Li2Mn3GaO6 (C2)

The starting structure is that of Li2Ni3AlO6 (C2), with Ni replaced by Mn, and Al replaced by Ga.

Method
VASP relaxed the atoms and the lattice in PBE+U, with PBE PAW potentials (Li_sv, O, Mn_pv, Ga_d), a 520 eV cutoff, Gaussian smearing of 0.05 eV, U = 3.9 eV on Mn d and 5×5×2 k-points along the computed cell's own vectors. r2SCAN was run once at that geometry, with no U, from the same starting spins. The spins are collinear and spin–orbit coupling is left out, so no moment has an orbital part. An atom's moment is the part within a sphere round it, so the atoms' moments needn't add up to the cell's. In a test, such moments on V to Ni lay typically 0.2 to 0.4 μB from measured ordered moments. In a test, a search of spin orders like the one below ended with antiparallel spins for three in four known antiferromagnets, and with parallel ones for seven in eight ferromagnets.

Computing times, on virtual CPUs of a shared server
Method | k-points | Work | Runs | Total CPU time
PBE+U (VASP) | 5×5×2 | 1 cell of 24 atoms, relaxed | 7 | 2.3 h
r2SCAN (VASP) | 5×5×2 | 1 cell of 24 atoms, fixed geometry | 1 | 44 min
A total includes any relaxation, mostly from another method's geometry, and further runs for band edges, spin states, other properties or references, whose cells and meshes can differ.

The PBE+U formation energy is against the pure elements, each relaxed by the same method but with no U on Mn. It includes the fitted corrections of Wang et al. (2021) that the Materials Project uses: −0.687 eV for each O and −1.668 eV for each Mn. In a test on known compounds, such values lay typically 0.05 eV per atom from measured enthalpies, and over 0.18 in one case of ten. It doesn't show whether the crystal is stable against other compounds.

Structure
The crystal is monoclinic (C2). Its 24-atom cell in fractional coordinates:
a, b, c = 5.244, 5.244, 10.08 Å; α, β, γ = 93.77°, 93.77°, 118.08°
Li 0.9245 0.5994 0.7512
Li 0.4006 0.0755 0.2488
Li 0.5876 0.9135 0.7464
Li 0.0865 0.4124 0.2536
O 0.2962 0.9874 0.8908
O 0.8253 0.4721 0.3895
O 0.5279 0.1747 0.6105
O 0.0126 0.7038 0.1092
O 0.6298 0.6 0.8743
O 0.1034 0.1077 0.3853
O 0.8923 0.8966 0.6147
O 0.4 0.3702 0.1257
O 0.9451 0.2696 0.8874
O 0.4392 0.7981 0.3742
O 0.2019 0.5608 0.6258
O 0.7304 0.0549 0.1126
Mn 0.4966 0.5034 0.5
Mn 0.999 0.001 0
Mn 0.3353 0.6647 0
Mn 0.8314 0.1686 0.5
Mn 0.2565 0.2586 0.747
Mn 0.7414 0.7435 0.253
Ga 0.6655 0.3345 0
Ga 0.1707 0.8293 0.5

Spin moments in μB, in the same order of atoms:
PBE+U: 0.00 0.00 0.00 0.00 0.06 −0.04 −0.04 0.06 0.01 −0.03 −0.03 0.01 0.08 0.04 0.04 0.08 −4.57 −3.84 4.58 4.02 4.55 4.55 0.01 0.02
r2SCAN: 0.00 0.00 0.00 0.00 0.07 −0.02 −0.02 0.07 0.02 0.00 0.00 0.02 0.08 0.05 0.05 0.08 −4.46 −3.69 4.48 3.92 4.44 4.44 0.01 0.03

Results
Property | Method and value
Net spin moment of the 24-atom cell | PBE+U gives 10.00 μB, r2SCAN gives 10.00 μB
Formation energy | PBE+U gives −2.124 eV/atom
Volume | PBE+U gives 10.11 Å³ per atom

In PBE+U the state given has antiparallel spins that don't cancel, and a gap at the computed k-points. Its spins started with sizes of 5 μB on Mn. The crystal was first relaxed from a start with parallel spins, and two other patterns of signs were then tried at that geometry. The lower lay 39 meV per atom of Mn below the first state, so it was relaxed in its turn and is the one given. The first had parallel spins, with a net moment of 28.00 μB for this cell. An order that wasn't tried may lie lower. The relaxation kept the symmetry of the atoms and their starting spins. Any distortions of under 0.02 Å were then averaged out.